Computed properties of Ag2HfS2Te (C2/m)

Ag2HfS2Te was modelled from Cu2HfS2Se (C2/m) by replacing Cu by Ag, then replacing Se by Te.

Method
The geometry is from HSE06 (VASP, 450 eV cutoff) under symmetry constraints. Values from r2SCAN (VASP) and the machine-learned potential PET-OMAD-S follow a separate relaxation.

Computing times, on virtual CPUs of a shared Intel Xeon server
Method | k-points | One run
HSE06 (VASP) | 3×2×3 | 9.2 min on 16 CPUs
r2SCAN (VASP) | 6×4×6 | 3 min on 6 CPUs
PET-OMAD-S | n/a | under 1 s on 1 CPU
One run is the wall time to compute the 12-atom cell from scratch, at fixed geometry with those k-points, plus any analysis of its bands, orbitals and charges, which differs between methods. Semilocal runs correct the energies, forces and stresses of HSE06 (VASP) for a coarse k-mesh, and a single run's time leaves them out.

Spin-orbit coupling is left out of the properties listed below, though the crystal holds Te. The formation energy's elemental references include the S8 molecule. The HSE06 k-mesh is coarse, which can put its gap about 0.1 eV off.

Structure
data_Ag2HfS2Te
_symmetry_space_group_name_H-M 'C2/m'
_symmetry_Int_Tables_number 12
_cell_length_a 20.075
_cell_length_b 3.972
_cell_length_c 7.793
_cell_angle_alpha 90
_cell_angle_beta 94.16
_cell_angle_gamma 90
loop_
_atom_site_label
_atom_site_fract_x
_atom_site_fract_y
_atom_site_fract_z
S1 0.1002 0 0.8969
S2 0.5825 0 0.3219
Ag1 0.0249 0 0.1796
Ag2 0.3013 0 0.5355
Te1 0.2462 0 0.2006
Hf1 0.6427 0 0.0699

Properties
Property | HSE06 | r2SCAN | PET-OMAD-S
Band gap (eV) | 1.69 | 1.20 | n/a
Formation energy (eV/atom) | −0.788 | −0.775 | −0.654
Volume per atom (Å³) | 25.82 | 25.68 | 24.63
Bulk modulus (GPa) | n/a | n/a | 35
Harmonic-mean electron mass (m_e) | n/a | 0.878 | n/a
Harmonic-mean hole mass (m_e) | n/a | 0.36 | n/a

In HSE06 the gap is nearly direct; the valence edge is mainly Te p. PBEsol in the program VASP disagrees on the band gap, giving 0.75 eV. VdW-DF2 in the program VASP has no result, as it relaxes the crystal to another structure. GAM in the program VASP has no result, as its relaxation didn't settle in 14 steps.

Stability
At 0 K, PET-OMAD-S finds no imaginary vibration in a supercell of 24 atoms.